Relaxed structures: InAlPSb

Biaxial strain was applied to InAlPSb in the (001) plane. Positive strain is tensile. Indices refer to the conventional cell of the ordered crystal (Pmm2). The atoms and the rest of the lattice relaxed, so that the only stress is the imposed one.

InAlPSb (Pmm2), relaxed in revPBE+D3(BJ) (VASP):
{"group": "Pmm2", "cell": {"a": 4.178, "b": 4.257, "c": 5.978}, "sites": [["Al", "1d", 0.5, 0.5, 0.5269], ["In", "1a", 0, 0, 0.9714], ["P", "1b", 0, 0.5, 0.7296], ["Sb", "1c", 0.5, 0, 0.2721]]}

InAlPSb (Pmm2), -2% biaxial strain in the (001) plane, relaxed in PBE (GPAW):
{"group": "Pmm2", "cell": {"a": 4.161, "b": 4.229, "c": 6.193}, "sites": [["Al", "1d", 0.5, 0.5, 0.5253], ["In", "1a", 0, 0, 0.9733], ["P", "1b", 0, 0.5, 0.7312], ["Sb", "1c", 0.5, 0, 0.2702]]}

InAlPSb (Pmm2), -2% biaxial strain in the (001) plane, relaxed in revPBE+D3(BJ) (VASP):
{"group": "Pmm2", "cell": {"a": 4.094, "b": 4.171, "c": 6.11}, "sites": [["Al", "1d", 0.5, 0.5, 0.5265], ["In", "1a", 0, 0, 0.9719], ["P", "1b", 0, 0.5, 0.7302], ["Sb", "1c", 0.5, 0, 0.2714]]}

InAlPSb (Pmm2), -1% biaxial strain in the (001) plane, relaxed in PBE (GPAW):
{"group": "Pmm2", "cell": {"a": 4.204, "b": 4.272, "c": 6.133}, "sites": [["Al", "1d", 0.5, 0.5, 0.5254], ["In", "1a", 0, 0, 0.9731], ["P", "1b", 0, 0.5, 0.731], ["Sb", "1c", 0.5, 0, 0.2705]]}

InAlPSb (Pmm2), -1% biaxial strain in the (001) plane, relaxed in revPBE+D3(BJ) (VASP):
{"group": "Pmm2", "cell": {"a": 4.136, "b": 4.214, "c": 6.045}, "sites": [["Al", "1d", 0.5, 0.5, 0.5267], ["In", "1a", 0, 0, 0.9717], ["P", "1b", 0, 0.5, 0.7299], ["Sb", "1c", 0.5, 0, 0.2718]]}

InAlPSb (Pmm2), +1% biaxial strain in the (001) plane, relaxed in PBE (GPAW):
{"group": "Pmm2", "cell": {"a": 4.289, "b": 4.358, "c": 6.01}, "sites": [["Al", "1d", 0.5, 0.5, 0.5257], ["In", "1a", 0, 0, 0.9727], ["P", "1b", 0, 0.5, 0.7305], ["Sb", "1c", 0.5, 0, 0.2711]]}

InAlPSb (Pmm2), +1% biaxial strain in the (001) plane, relaxed in revPBE+D3(BJ) (VASP):
{"group": "Pmm2", "cell": {"a": 4.22, "b": 4.299, "c": 5.91}, "sites": [["Al", "1d", 0.5, 0.5, 0.5272], ["In", "1a", 0, 0, 0.9711], ["P", "1b", 0, 0.5, 0.7292], ["Sb", "1c", 0.5, 0, 0.2725]]}

InAlPSb (Pmm2), +2% biaxial strain in the (001) plane, relaxed in PBE (GPAW):
{"group": "Pmm2", "cell": {"a": 4.331, "b": 4.401, "c": 5.947}, "sites": [["Al", "1d", 0.5, 0.5, 0.5259], ["In", "1a", 0, 0, 0.9725], ["P", "1b", 0, 0.5, 0.7302], ["Sb", "1c", 0.5, 0, 0.2714]]}

InAlPSb (Pmm2), +2% biaxial strain in the (001) plane, relaxed in revPBE+D3(BJ) (VASP):
{"group": "Pmm2", "cell": {"a": 4.262, "b": 4.341, "c": 5.84}, "sites": [["Al", "1d", 0.5, 0.5, 0.5275], ["In", "1a", 0, 0, 0.9708], ["P", "1b", 0, 0.5, 0.7288], ["Sb", "1c", 0.5, 0, 0.2729]]}

InAlPSb (Pmm2), +2% biaxial strain in the (001) plane, relaxed in r2SCAN (VASP):
{"group": "Pmm2", "cell": {"a": 4.297, "b": 4.376, "c": 5.907}, "sites": [["Al", "1d", 0.5, 0.5, 0.5261], ["In", "1a", 0, 0, 0.9723], ["P", "1b", 0, 0.5, 0.7303], ["Sb", "1c", 0.5, 0, 0.2713]]}

InAlPSb (Pmm2), +2% biaxial strain in the (001) plane, other dimensions held, relaxed in PBE (GPAW):
{"group": "Pmm2", "cell": {"a": 4.331, "b": 4.401, "c": 6.073}, "sites": [["Al", "1d", 0.5, 0.5, 0.5252], ["In", "1a", 0, 0, 0.9732], ["P", "1b", 0, 0.5, 0.7308], ["Sb", "1c", 0.5, 0, 0.2708]]}

InAlPSb (Pmm2), +2% biaxial strain in the (001) plane, other dimensions held, relaxed in revPBE+D3(BJ) (VASP):
{"group": "Pmm2", "cell": {"a": 4.262, "b": 4.341, "c": 5.978}, "sites": [["Al", "1d", 0.5, 0.5, 0.5266], ["In", "1a", 0, 0, 0.9717], ["P", "1b", 0, 0.5, 0.7294], ["Sb", "1c", 0.5, 0, 0.2723]]}
